Relaxed structures from a DFT study of Rh on La's site in La2O3 (P-3m1)

They can include metastable forms and reference structures, such as a clean host or a free molecule. Learned potentials proposed many of the starting structures, and made any amorphous part.

A periodic cell (La23O36Rh, charge +5, net moment 3 μB), relaxed in HSE06:
60
Lattice="7.8705 0 -6.1266 -3.9353 6.8161 -6.1266 3.9353 6.8161 6.1266" pbc="T T T"
O 1.805 5.759 -8.253
O 5.869 5.513 -8.166
La 3.741 4.642 -7.669
La 5.879 7.829 -7.477
La 1.852 7.973 -7.437
O 5.735 10.108 -6.326
O 3.88 7.025 -6.247
O 7.749 6.797 -6.1
O -0.116 6.945 -6.14
O 7.863 0.343 -5.985
O 2.108 3.42 -6.02
O 6.603 2.865 -5.782
Rh 7.928 1.892 -4.856
La 3.943 2.29 -4.602
La 3.871 9.127 -4.557
La 7.889 9.128 -4.562
La -2.033 5.566 -4.542
La 1.976 5.619 -4.539
La 5.964 5.851 -4.532
La -0.221 8.883 -4.511
La 5.826 12.602 -4.506
O -0.017 4.582 -3.968
O 4.077 4.594 -4.037
O 7.734 11.407 -3.96
O 7.901 4.602 -3.934
O 1.895 7.907 -3.948
O 5.883 8.048 -3.905
O 3.889 11.4 -3.941
O 6.513 1.207 -3.762
O -2.435 7.87 -3.812
O 8.175 3.304 -3.463
O 0.029 2.27 -2.311
O 3.936 2.308 -2.217
O 9.969 5.718 -2.198
O -0.09 8.909 -2.189
O 1.806 12.474 -2.201
O 2.022 5.534 -2.066
O 6.003 5.806 -2.145
O 7.941 9.184 -2.084
O 3.878 9.111 -2.048
La 1.951 1.105 -1.602
La 4.152 4.596 -1.582
La 9.889 7.96 -1.565
La -0.054 11.154 -1.592
La 0.006 4.465 -1.505
La 1.955 7.866 -1.516
La 5.92 8.075 -1.478
La 3.779 11.396 -1.507
La 7.975 4.693 -1.359
O 6.156 3.372 -0.262
O 1.806 10.324 0.04
O 3.931 6.733 0.057
O 8.111 6.851 0.055
O 1.428 2.782 0.276
La 5.835 5.668 1.517
La 2.084 5.756 1.517
La 3.966 9.098 1.473
O 3.905 4.349 2.012
O 5.98 7.938 2.085
O 1.964 7.957 2.118

A periodic cell (La23O36Rh, charge +5, net moment 3 μB), relaxed in DD-RSH-CAM:
60
Lattice="7.8705 0 -6.1266 -3.9353 6.8161 -6.1266 3.9353 6.8161 6.1266" pbc="T T T"
O 1.821 5.782 -8.286
O 5.86 5.508 -8.175
La 3.739 4.639 -7.69
La 5.887 7.83 -7.47
La 1.826 7.99 -7.447
O 3.864 7.049 -6.264
O 5.733 10.102 -6.327
O -0.095 6.962 -6.157
O 7.752 6.769 -6.108
O 7.914 0.309 -5.96
O 2.106 3.399 -6.008
O 6.597 2.874 -5.835
Rh 8.02 1.867 -4.779
La 3.841 2.279 -4.594
La -2.052 5.567 -4.563
La 1.988 5.638 -4.55
La 3.875 9.134 -4.572
La 7.889 9.118 -4.565
La 5.987 5.834 -4.528
La -0.206 8.882 -4.49
La 5.842 12.623 -4.528
O 4.084 4.588 -4.057
O -0.007 4.6 -3.975
O 3.895 11.416 -3.959
O 7.726 11.394 -3.964
O 7.927 4.583 -3.935
O 1.908 7.914 -3.947
O 5.88 8.033 -3.92
O 6.514 1.268 -3.816
O -2.369 7.841 -3.777
O 8.174 3.292 -3.414
O -0.028 2.306 -2.25
O 3.887 2.311 -2.209
O 9.968 5.705 -2.192
O 6.01 5.805 -2.158
O -0.072 8.911 -2.173
O 1.82 12.462 -2.197
O 2.04 5.557 -2.098
O 3.889 9.129 -2.068
O 7.926 9.176 -2.101
La 1.9 1.093 -1.559
La 4.157 4.596 -1.603
La 9.858 7.926 -1.564
La -0.047 11.151 -1.582
La 0.02 4.528 -1.543
La 1.977 7.885 -1.52
La 5.907 8.073 -1.493
La 3.797 11.41 -1.536
La 7.972 4.678 -1.367
O 6.153 3.37 -0.275
O 3.929 6.729 0.041
O 1.816 10.304 0.047
O 8.091 6.868 0.065
O 1.444 2.754 0.342
La 2.088 5.737 1.527
La 5.826 5.667 1.527
La 3.93 9.112 1.505
O 3.913 4.351 2.03
O 1.957 7.938 2.126
O 5.908 7.936 2.121
